Relaxed structures: HfZr2TiSi8

In HfZr2TiSi8, one Zr atom in 8 was replaced by Nb, Ta or W. All runs used one cell of 48 atoms, in which the atoms and the lattice relaxed.

HfZr2TiSi8 (Amm2), relaxed in HSEsol:
{"group": "Amm2", "cell": {"a": 7.223, "b": 3.616, "c": 14.27}, "sites": [["Hf", "2a", 0, 0, 0.8967], ["Si", "2a", 0, 0, 0.2517], ["Si", "2a", 0, 0, 0.5501], ["Si", "2b", 0.5, 0, 0.256], ["Si", "2b", 0.5, 0, 0.551], ["Si", "4c", 0.2538, 0, 0.7539], ["Si", "4c", 0.2575, 0, 0.4402], ["Ti", "2b", 0.5, 0, 0.8953], ["Zr", "4c", 0.2513, 0, 0.1056]]}

Nb substituting for Zr in HfZr2TiSi8 (Amm2), 1 in 8, relaxed in r2SCAN:
48
Lattice="0.0007 5.4484 7.2122 7.2674 -7.2641 0.0004 7.2674 7.2641 0.0011" pbc="T T T"
Si 9.138 -1.812 0.832
Si 1.856 1.811 0.833
Si 9.141 1.812 0.829
Si 9.125 5.453 0.836
Si 5.403 -1.816 0.851
Si 5.403 1.813 0.856
Si 12.668 1.804 0.856
Si 5.402 5.463 0.858
Hf 7.263 -3.635 1.502
Ti 3.636 -0.005 1.533
Hf 7.268 -0.003 1.51
Ti 10.905 0.001 1.518
Ti 3.635 3.637 1.514
Hf 7.268 3.637 1.493
Ti 10.908 3.631 1.528
Hf 7.265 7.266 1.5
Si 3.634 1.816 3.518
Si 10.903 1.818 3.521
Si 1.842 3.632 3.55
Si 9.112 3.633 3.55
Si 3.635 5.448 3.518
Si 10.91 5.447 3.535
Si 7.253 -1.818 3.594
Si 5.427 -0.012 3.565
Si 9.105 0 3.557
Si 7.269 1.818 3.576
Si 5.425 3.637 3.55
Si 12.695 3.64 3.566
Si 7.264 5.449 3.575
Si 5.424 7.264 3.558
Si 9.117 7.263 3.556
Si 7.266 9.082 3.579
Nb 12.709 5.447 5.629
Zr 5.442 1.813 5.683
Zr 9.093 1.818 5.688
Zr 1.826 5.448 5.684
Zr 5.442 5.448 5.686
Zr 9.091 5.447 5.684
Zr 5.442 9.084 5.689
Zr 9.095 9.08 5.688
Si 7.241 -0.032 6.491
Si 3.636 3.632 6.505
Si 7.266 3.632 6.516
Si 10.928 3.669 6.479
Si 10.929 7.229 6.475
Si 3.636 7.264 6.507
Si 7.265 7.263 6.518
Si 7.243 10.929 6.494

Nb substituting for Zr in HfZr2TiSi8 (Amm2), 1 in 8, relaxed in PBEsol:
48
Lattice="0.0006 5.4324 7.0819 7.2526 -7.2429 0.0004 7.2527 7.243 0.0008" pbc="T T T"
Si 9.121 -1.807 0.849
Si 9.123 1.807 0.846
Si 5.389 -1.811 0.864
Si 1.858 1.807 0.85
Si 5.389 1.808 0.869
Si 12.64 1.801 0.87
Si 5.388 5.444 0.873
Si 9.112 5.437 0.853
Hf 7.253 3.627 1.449
Hf 7.248 -3.625 1.458
Ti 3.629 -0.005 1.487
Hf 7.252 -0.003 1.466
Ti 10.883 0.001 1.471
Ti 3.627 3.627 1.468
Ti 10.886 3.62 1.481
Hf 7.249 7.244 1.454
Si 7.239 -1.812 3.535
Si 5.415 -0.012 3.501
Si 9.088 0 3.493
Si 3.627 1.811 3.458
Si 7.254 1.813 3.518
Si 10.88 1.812 3.46
Si 1.839 3.622 3.486
Si 5.413 3.625 3.487
Si 9.094 3.622 3.486
Si 12.667 3.629 3.502
Si 3.627 5.433 3.457
Si 7.251 5.434 3.517
Si 10.887 5.431 3.474
Si 5.412 7.243 3.493
Si 9.099 7.242 3.491
Si 7.252 9.054 3.52
Nb 12.681 5.432 5.548
Zr 5.43 1.808 5.595
Zr 9.077 1.812 5.6
Zr 1.824 5.432 5.596
Zr 5.43 5.433 5.597
Zr 9.075 5.431 5.596
Zr 5.43 9.057 5.599
Zr 9.078 9.053 5.6
Si 7.229 -0.029 6.341
Si 10.903 3.654 6.332
Si 10.904 7.211 6.329
Si 7.23 10.894 6.343
Si 3.629 3.621 6.352
Si 7.251 3.621 6.362
Si 3.629 7.243 6.355
Si 7.251 7.242 6.363

Nb substituting for Zr in HfZr2TiSi8 (Amm2), 1 in 8, relaxed in HSE06:
48
Lattice="0.0008 5.4431 7.1664 7.2519 -7.2571 0.0005 7.2518 7.257 0.0012" pbc="T T T"
Si 9.125 -1.809 0.839
Si 1.86 1.809 0.839
Si 9.128 1.809 0.834
Si 9.114 5.448 0.844
Si 5.384 -1.814 0.857
Si 5.384 1.811 0.861
Si 12.634 1.803 0.862
Si 5.383 5.457 0.864
Hf 7.248 -3.632 1.489
Ti 3.628 -0.005 1.521
Hf 7.252 -0.003 1.497
Ti 10.883 0.001 1.505
Ti 3.628 3.634 1.501
Hf 7.253 3.634 1.48
Ti 10.885 3.628 1.515
Hf 7.249 7.258 1.487
Si 5.413 -0.012 3.547
Si 9.087 0 3.54
Si 3.626 1.814 3.498
Si 10.88 1.816 3.5
Si 1.84 3.629 3.532
Si 5.411 3.633 3.533
Si 9.096 3.63 3.532
Si 12.665 3.636 3.548
Si 3.627 5.444 3.497
Si 10.886 5.442 3.515
Si 5.41 7.257 3.54
Si 9.101 7.256 3.538
Si 7.237 -1.816 3.579
Si 7.253 1.816 3.561
Si 7.249 5.444 3.56
Si 7.251 9.073 3.563
Nb 12.68 5.442 5.597
Zr 5.429 1.812 5.65
Zr 9.075 1.816 5.655
Zr 1.823 5.442 5.652
Zr 5.429 5.443 5.653
Zr 9.072 5.442 5.652
Zr 5.429 9.075 5.656
Zr 9.077 9.071 5.655
Si 7.225 -0.032 6.43
Si 3.628 3.629 6.441
Si 10.905 3.665 6.416
Si 10.906 7.222 6.411
Si 3.628 7.257 6.443
Si 7.227 10.919 6.433
Si 7.25 3.629 6.455
Si 7.25 7.256 6.457

Nb substituting for Zr in HfZr2TiSi8 (Amm2), 1 in 8, relaxed in HSEsol:
48
Lattice="0.0006 5.4131 7.0913 7.2226 -7.2171 0.0003 7.2225 7.2169 0.0011" pbc="T T T"
Si 9.087 -1.799 0.84
Si 1.853 1.8 0.84
Si 9.09 1.8 0.836
Si 9.077 5.418 0.845
Si 5.363 -1.804 0.857
Si 5.363 1.802 0.861
Si 12.584 1.793 0.863
Si 5.362 5.426 0.866
Hf 7.218 -3.612 1.465
Ti 3.614 -0.006 1.496
Hf 7.222 -0.003 1.474
Ti 10.839 0.001 1.479
Ti 3.613 3.615 1.476
Hf 7.223 3.614 1.456
Ti 10.841 3.607 1.49
Hf 7.219 7.218 1.463
Si 7.208 -1.806 3.541
Si 5.391 -0.012 3.507
Si 9.05 0 3.5
Si 3.612 1.804 3.461
Si 7.223 1.806 3.524
Si 10.836 1.806 3.463
Si 1.833 3.609 3.492
Si 5.389 3.613 3.493
Si 9.059 3.61 3.492
Si 12.614 3.616 3.508
Si 3.612 5.414 3.461
Si 7.22 5.414 3.523
Si 10.842 5.412 3.478
Si 5.388 7.217 3.5
Si 9.064 7.216 3.498
Si 7.222 9.022 3.526
Nb 12.628 5.412 5.548
Zr 5.407 1.802 5.598
Zr 9.039 1.806 5.603
Zr 1.816 5.412 5.6
Zr 5.406 5.413 5.6
Zr 9.037 5.412 5.6
Zr 5.407 9.024 5.603
Zr 9.041 9.021 5.603
Si 10.859 3.643 6.345
Si 10.861 7.183 6.341
Si 7.197 -0.03 6.356
Si 3.613 3.609 6.368
Si 7.221 3.609 6.379
Si 3.614 7.216 6.369
Si 7.221 7.216 6.38
Si 7.199 10.857 6.359

Ta substituting for Zr in HfZr2TiSi8 (Amm2), 1 in 8, relaxed in r2SCAN:
48
Lattice="0.0005 5.4473 7.2085 7.266 -7.2627 0.0002 7.266 7.2627 0.0008" pbc="T T T"
Si 5.402 -1.816 0.85
Si 9.137 -1.81 0.832
Si 1.856 1.809 0.833
Si 9.14 1.81 0.829
Si 9.124 5.454 0.836
Si 5.402 1.813 0.856
Si 12.666 1.802 0.853
Si 5.4 5.464 0.856
Hf 7.262 -3.636 1.501
Ti 3.636 -0.005 1.534
Hf 7.265 -0.003 1.511
Ti 10.903 0.001 1.518
Ti 3.633 3.638 1.512
Hf 7.268 3.638 1.49
Ti 10.906 3.629 1.528
Hf 7.263 7.264 1.499
Si 3.633 1.816 3.517
Si 10.901 1.817 3.52
Si 1.842 3.631 3.548
Si 5.424 3.636 3.547
Si 9.111 3.632 3.548
Si 3.634 5.447 3.516
Si 10.91 5.446 3.537
Si 7.248 -1.818 3.594
Si 5.427 -0.014 3.568
Si 9.104 0 3.555
Si 7.267 1.818 3.575
Si 12.693 3.641 3.568
Si 7.264 5.448 3.573
Si 5.423 7.263 3.555
Si 9.115 7.262 3.554
Si 7.265 9.079 3.578
Ta 12.707 5.447 5.627
Zr 5.441 1.813 5.68
Zr 9.092 1.817 5.685
Zr 1.823 5.447 5.681
Zr 5.441 5.447 5.683
Zr 9.092 5.446 5.681
Zr 5.441 9.082 5.686
Zr 9.093 9.078 5.684
Si 7.238 -0.031 6.484
Si 3.635 3.632 6.501
Si 7.265 3.632 6.512
Si 10.926 3.667 6.472
Si 10.927 7.228 6.468
Si 3.635 7.261 6.503
Si 7.264 7.261 6.514
Si 7.24 10.927 6.487

Ta substituting for Zr in HfZr2TiSi8 (Amm2), 1 in 8, relaxed in PBEsol:
48
Lattice="0.0005 5.4318 7.0799 7.2518 -7.2422 0.0003 7.2518 7.2422 0.0007" pbc="T T T"
Si 9.119 -1.805 0.849
Si 9.122 1.805 0.847
Si 5.388 -1.811 0.863
Si 1.858 1.805 0.851
Si 5.388 1.809 0.868
Si 12.638 1.799 0.868
Si 5.387 5.445 0.872
Si 9.112 5.438 0.853
Hf 7.253 3.628 1.447
Hf 7.248 -3.626 1.458
Ti 3.63 -0.005 1.489
Hf 7.25 -0.003 1.467
Ti 10.882 0.001 1.471
Ti 3.626 3.629 1.467
Ti 10.884 3.618 1.482
Hf 7.248 7.243 1.453
Si 7.236 -1.813 3.535
Si 5.414 -0.013 3.503
Si 9.088 0 3.492
Si 3.627 1.811 3.458
Si 7.253 1.813 3.518
Si 10.879 1.811 3.46
Si 1.839 3.622 3.485
Si 5.413 3.625 3.484
Si 9.093 3.622 3.485
Si 12.666 3.629 3.502
Si 3.626 5.433 3.457
Si 7.251 5.433 3.516
Si 10.887 5.431 3.474
Si 5.412 7.242 3.492
Si 9.097 7.241 3.49
Si 7.251 9.052 3.52
Ta 12.68 5.431 5.547
Zr 5.429 1.808 5.593
Zr 9.076 1.812 5.597
Zr 1.823 5.431 5.594
Zr 5.429 5.432 5.595
Zr 9.076 5.431 5.594
Zr 5.429 9.055 5.597
Zr 9.076 9.053 5.597
Si 7.227 -0.027 6.337
Si 3.628 3.622 6.35
Si 10.901 3.651 6.329
Si 10.902 7.213 6.325
Si 7.228 10.892 6.339
Si 7.251 3.621 6.36
Si 3.628 7.241 6.353
Si 7.25 7.241 6.361

Ta substituting for Zr in HfZr2TiSi8 (Amm2), 1 in 8, relaxed in HSE06:
48
Lattice="0.0006 5.4427 7.1659 7.2509 -7.2566 0.0004 7.2508 7.2565 0.0009" pbc="T T T"
Si 9.123 -1.808 0.839
Si 1.86 1.808 0.84
Si 9.127 1.808 0.836
Si 9.113 5.449 0.844
Si 5.384 -1.815 0.855
Si 5.384 1.812 0.86
Si 12.632 1.801 0.861
Si 5.382 5.458 0.865
Hf 7.247 -3.633 1.489
Ti 3.629 -0.006 1.522
Hf 7.25 -0.003 1.498
Ti 10.882 0.001 1.506
Ti 3.626 3.636 1.5
Hf 7.253 3.635 1.479
Ti 10.883 3.626 1.515
Hf 7.247 7.258 1.487
Si 5.413 -0.013 3.549
Si 9.087 0 3.54
Si 3.626 1.815 3.498
Si 10.878 1.815 3.501
Si 1.84 3.628 3.532
Si 5.41 3.633 3.531
Si 9.095 3.629 3.532
Si 12.663 3.636 3.549
Si 3.626 5.443 3.497
Si 10.886 5.441 3.515
Si 5.409 7.256 3.539
Si 9.099 7.256 3.538
Si 7.234 -1.816 3.578
Si 7.252 1.816 3.561
Si 7.249 5.443 3.559
Si 7.25 9.071 3.563
Zr 5.428 1.812 5.649
Ta 12.678 5.442 5.597
Zr 9.074 1.816 5.653
Zr 1.821 5.442 5.651
Zr 5.429 5.443 5.651
Zr 9.074 5.442 5.651
Zr 5.428 9.073 5.655
Zr 9.075 9.071 5.653
Si 7.224 -0.029 6.428
Si 3.627 3.629 6.44
Si 10.902 3.661 6.415
Si 10.903 7.225 6.41
Si 3.627 7.255 6.442
Si 7.225 10.915 6.432
Si 7.25 3.629 6.454
Si 7.25 7.255 6.456

Ta substituting for Zr in HfZr2TiSi8 (Amm2), 1 in 8, relaxed in HSEsol:
48
Lattice="0.0004 5.4128 7.0896 7.2219 -7.2168 0.0002 7.2217 7.2166 0.0008" pbc="T T T"
Si 9.086 -1.798 0.84
Si 1.853 1.798 0.841
Si 9.089 1.798 0.837
Si 9.077 5.419 0.845
Si 5.363 -1.804 0.855
Si 5.362 1.802 0.859
Si 12.582 1.792 0.861
Si 5.361 5.427 0.865
Hf 7.218 -3.613 1.465
Ti 3.615 -0.006 1.497
Hf 7.22 -0.003 1.475
Ti 10.838 0 1.48
Ti 3.611 3.616 1.475
Hf 7.224 3.615 1.455
Ti 10.84 3.606 1.49
Hf 7.218 7.218 1.462
Si 7.205 -1.806 3.54
Si 5.391 -0.012 3.509
Si 9.05 0 3.499
Si 3.612 1.805 3.461
Si 7.222 1.806 3.523
Si 10.834 1.805 3.463
Si 1.833 3.609 3.491
Si 5.389 3.613 3.491
Si 9.058 3.609 3.492
Si 12.613 3.616 3.508
Si 3.611 5.414 3.46
Si 7.22 5.414 3.522
Si 10.842 5.411 3.478
Si 5.388 7.216 3.498
Si 9.062 7.215 3.497
Si 7.221 9.021 3.525
Ta 12.627 5.412 5.548
Zr 5.406 1.802 5.596
Zr 9.038 1.806 5.6
Zr 1.814 5.412 5.598
Zr 5.406 5.413 5.598
Zr 9.039 5.412 5.598
Zr 5.406 9.023 5.601
Zr 9.039 9.021 5.6
Si 10.857 3.639 6.343
Si 10.858 7.187 6.338
Si 7.196 -0.028 6.353
Si 3.612 3.609 6.365
Si 7.221 3.609 6.377
Si 3.613 7.215 6.367
Si 7.221 7.215 6.378
Si 7.197 10.854 6.356

W substituting for Zr in HfZr2TiSi8 (Amm2), 1 in 8, relaxed in r2SCAN:
48
Lattice="0.0001 5.4437 7.2128 7.2486 -7.2567 -0.0012 7.2487 7.2568 0.0012" pbc="T T T"
Si 9.123 -1.805 0.821
Si 1.844 1.805 0.824
Si 9.128 1.807 0.816
Si 9.096 5.453 0.828
Si 5.388 -1.815 0.853
Si 5.388 1.813 0.862
Si 12.631 1.797 0.888
Si 5.383 5.465 0.89
Hf 7.244 -3.634 1.502
Ti 3.625 -0.007 1.539
Hf 7.253 -0.003 1.511
Ti 10.871 0.003 1.536
Ti 3.622 3.634 1.52
Hf 7.253 3.636 1.492
Ti 10.882 3.631 1.539
Hf 7.248 7.259 1.513
Si 3.623 1.813 3.518
Si 10.878 1.822 3.528
Si 3.627 5.442 3.523
Si 10.885 5.443 3.53
Si 7.229 -1.815 3.589
Si 5.414 -0.014 3.558
Si 9.08 0.002 3.564
Si 7.252 1.815 3.576
Si 1.835 3.627 3.552
Si 5.412 3.637 3.555
Si 9.091 3.63 3.552
Si 12.663 3.635 3.565
Si 7.241 5.442 3.579
Si 5.409 7.257 3.575
Si 9.096 7.256 3.564
Si 7.243 9.078 3.585
W 12.677 5.437 5.512
Zr 5.428 1.807 5.678
Zr 9.069 1.818 5.694
Zr 1.813 5.442 5.683
Zr 5.428 5.443 5.692
Zr 9.072 5.442 5.684
Zr 5.427 9.082 5.693
Zr 9.073 9.071 5.694
Si 7.189 -0.066 6.477
Si 3.627 3.626 6.505
Si 7.246 3.626 6.516
Si 10.93 3.701 6.465
Si 10.936 7.184 6.46
Si 3.627 7.258 6.51
Si 7.246 7.258 6.52
Si 7.195 10.951 6.483

W substituting for Zr in HfZr2TiSi8 (Amm2), 1 in 8, relaxed in PBEsol:
48
Lattice="0.0004 5.4276 7.0622 7.2461 -7.2355 -0.0006 7.2463 7.2356 0.0013" pbc="T T T"
Si 9.116 -1.801 0.84
Si 1.851 1.802 0.845
Si 9.121 1.803 0.837
Si 9.102 5.435 0.846
Si 5.384 -1.809 0.863
Si 5.384 1.808 0.876
Si 12.625 1.798 0.904
Si 5.381 5.441 0.907
Hf 7.251 3.626 1.44
Hf 7.241 -3.622 1.453
Ti 3.628 -0.007 1.487
Hf 7.246 -0.004 1.463
Ti 10.872 0.002 1.468
Ti 3.621 3.625 1.462
Ti 10.88 3.618 1.482
Hf 7.242 7.238 1.451
Si 3.622 1.809 3.448
Si 3.625 5.428 3.449
Si 7.227 -1.81 3.526
Si 5.41 -0.016 3.489
Si 9.079 0 3.488
Si 7.249 1.812 3.51
Si 10.872 1.814 3.454
Si 1.838 3.618 3.478
Si 5.409 3.622 3.478
Si 9.087 3.62 3.478
Si 12.656 3.629 3.492
Si 7.243 5.429 3.508
Si 10.879 5.427 3.461
Si 5.406 7.237 3.494
Si 9.092 7.234 3.487
Si 7.244 9.047 3.515
W 12.667 5.423 5.453
Zr 5.424 1.802 5.579
Zr 9.069 1.812 5.591
Zr 1.818 5.426 5.583
Zr 5.424 5.427 5.584
Zr 9.071 5.426 5.584
Zr 9.071 9.045 5.591
Zr 5.424 9.053 5.588
Si 7.196 -0.053 6.31
Si 3.626 3.617 6.33
Si 7.244 3.617 6.338
Si 10.918 3.676 6.306
Si 3.627 7.237 6.339
Si 7.243 7.236 6.344
Si 10.921 7.177 6.302
Si 7.2 10.907 6.314

W substituting for Zr in HfZr2TiSi8 (Amm2), 1 in 8, relaxed in HSE06:
48
Lattice="0.0006 5.4362 7.1638 7.2388 -7.2466 -0.0007 7.2388 7.2467 0.0018" pbc="T T T"
Si 9.115 -1.801 0.829
Si 1.851 1.803 0.833
Si 9.12 1.804 0.824
Si 9.094 5.445 0.839
Si 5.375 -1.813 0.857
Si 5.374 1.811 0.868
Si 12.608 1.794 0.897
Si 5.37 5.458 0.897
Hf 7.235 -3.629 1.488
Ti 3.621 -0.007 1.526
Hf 7.242 -0.003 1.497
Ti 10.861 0.002 1.519
Ti 3.619 3.63 1.505
Hf 7.243 3.632 1.479
Ti 10.869 3.625 1.524
Hf 7.238 7.249 1.5
Si 5.404 -0.014 3.535
Si 9.069 0.001 3.545
Si 3.618 1.811 3.498
Si 10.864 1.819 3.506
Si 1.836 3.622 3.532
Si 5.402 3.632 3.535
Si 9.082 3.626 3.533
Si 12.643 3.629 3.543
Si 3.623 5.435 3.501
Si 10.869 5.436 3.509
Si 9.088 7.246 3.545
Si 7.219 -1.812 3.572
Si 7.242 1.812 3.56
Si 7.231 5.435 3.562
Si 5.399 7.246 3.555
Si 7.234 9.066 3.568
W 12.654 5.429 5.488
Zr 5.419 1.805 5.643
Zr 1.812 5.435 5.648
Zr 9.058 1.815 5.659
Zr 5.419 5.435 5.656
Zr 9.06 5.435 5.651
Zr 5.419 9.069 5.657
Zr 9.062 9.059 5.66
Si 7.181 -0.064 6.415
Si 3.622 3.621 6.438
Si 10.913 3.693 6.402
Si 3.622 7.248 6.443
Si 10.919 7.177 6.397
Si 7.187 10.934 6.421
Si 7.236 3.621 6.451
Si 7.236 7.248 6.456
